Relaxed structures: WTiSi2

A uniaxial stress strained WTiSi2 along [001]. Positive strain is tensile. Indices refer to the conventional cell of the ordered crystal (Imm2). On the hexagonal axes of the simpler crystal in which Ti and W aren't told apart, [001] is of the type <10-10>. The atoms and the rest of the lattice relaxed, so that the only stress is the imposed one.

WTiSi2 (Imm2), -1% uniaxial strain along [001], relaxed in PBEsol (VASP):
{"group": "Imm2", "cell": {"a": 3.091, "b": 7.868, "c": 4.721}, "sites": [["Si", "4d", 0, 0.2454, 0.6216], ["Ti", "2a", 0, 0, 0.9823], ["W", "2b", 0, 0.5, 0.9774]]}

WTiSi2 (Imm2), -0.5% uniaxial strain along [001], relaxed in PBEsol (VASP):
{"group": "Imm2", "cell": {"a": 3.089, "b": 7.853, "c": 4.745}, "sites": [["Si", "4d", 0, 0.2453, 0.6221], ["Ti", "2a", 0, 0, 0.9819], ["W", "2b", 0, 0.5, 0.9769]]}

WTiSi2 (Imm2), +0.5% uniaxial strain along [001], relaxed in PBEsol (VASP):
{"group": "Imm2", "cell": {"a": 3.083, "b": 7.829, "c": 4.793}, "sites": [["Si", "4d", 0, 0.245, 0.6232], ["Ti", "2a", 0, 0, 0.9809], ["W", "2b", 0, 0.5, 0.9758]]}

WTiSi2 (Imm2), +1% uniaxial strain along [001], relaxed in PBEsol (VASP):
{"group": "Imm2", "cell": {"a": 3.08, "b": 7.817, "c": 4.817}, "sites": [["Si", "4d", 0, 0.2449, 0.6237], ["Ti", "2a", 0, 0, 0.9804], ["W", "2b", 0, 0.5, 0.9752]]}

WTiSi2 (Imm2), +1% uniaxial strain along [001], other dimensions held, relaxed in PBEsol (VASP):
{"group": "Imm2", "cell": {"a": 3.086, "b": 7.84, "c": 4.817}, "sites": [["Si", "4d", 0, 0.2448, 0.6236], ["Ti", "2a", 0, 0, 0.9806], ["W", "2b", 0, 0.5, 0.9752]]}
